Tetragonal Tb5Pr4Fe4Hg5 from first principles

The starting structure is that of Mg5Tb9Ni4 (P4/mmm), with the Tb on one of its sites replaced by Pr, Ni replaced by Fe, and Mg replaced by Hg.

VASP relaxed the atoms and the lattice in PBE, with PBE PAW potentials (Fe_pv, Pr_3, Tb_3, Hg), a 520 eV cutoff, Gaussian smearing of 0.1 eV and 3×3×7 k-points along the computed cell's own vectors. The spins are collinear and spin–orbit coupling is left out, so no moment has an orbital part. An atom's moment is the part within a sphere round it, so the atoms' moments needn't add up to the cell's. In a test, such moments on V to Ni lay typically 0.2 to 0.4 μB from measured ordered moments. In a test, a search of spin orders like the one below ended with antiparallel spins for three in four known antiferromagnets, and with parallel ones for seven in eight ferromagnets.

Computing times, on virtual CPUs of a shared Intel Xeon server
Method | k-points | Work | Runs | Total CPU time
PBE (VASP) | 3×3×7 | 1 cell of 18 atoms, relaxed | 5 | 4.5 h
A total includes any relaxation, mostly from another method's geometry, and further runs for band edges, spin states, other properties or references, whose cells and meshes can differ.

The 4f electrons of Pr are frozen in the core, as in Pr³⁺, so no computed moment includes theirs. By Hund's rules the free ion has 3.2 μB, from spin and orbit together, and a crystal's field can lower that. The 4f electrons of Tb are frozen in the core, as in Tb³⁺, so no computed moment includes theirs. By Hund's rules the free ion has 9 μB, from spin and orbit together, and a crystal's field can lower that. The PBE formation energy is against the pure elements, each relaxed by the same method, and has no fitted corrections. In a test on known compounds, such values lay typically 0.05 eV per atom from measured enthalpies, and over 0.18 in one case of ten. It doesn't show whether the crystal is stable against other compounds.

The crystal is tetragonal, P4/mmm (No. 123), with a = 10.860 Å, c = 3.767 Å. These and the sites are of the conventional cell, and the computed one has 18 atoms.

Element | Site | Position | Spin moment in PBE, without the 4f electrons of Pr and Tb (μB)
Fe | 4j | 0.3098, 0.3098, 0 | 1.82
Pr | 4o | 0.2063, 1/2, 1/2 | −0.20
Tb | 4k | 0.1717, 0.1717, 1/2 | −0.20
Tb | 1c | 1/2, 1/2, 0 | −0.27
Hg | 4l | 0, 0.3415, 0 | −0.01
Hg | 1a | 0, 0, 0 | 0.02

Property | Method and value
Net spin moment of the 18-atom cell, without the 4f electrons of Pr and Tb | PBE gives 4.36 μB
Formation energy | PBE gives −0.152 eV/atom
Volume | PBE gives 24.68 Å³ per atom

In PBE the state given has parallel spins, and no gap or one of under 0.1 eV. Its spins started with sizes of 3 μB on Fe. The crystal was first relaxed from a start with parallel spins, and two other patterns of signs were then tried at that geometry. The first state is the one given. The nearest other had antiparallel spins that don't cancel, with a net moment of 2.30 μB for this cell, and lay 32 meV per atom of Fe above it. An order that wasn't tried may lie lower. The relaxation kept the symmetry of the atoms and their starting spins. Any distortions of under 0.02 Å were then averaged out.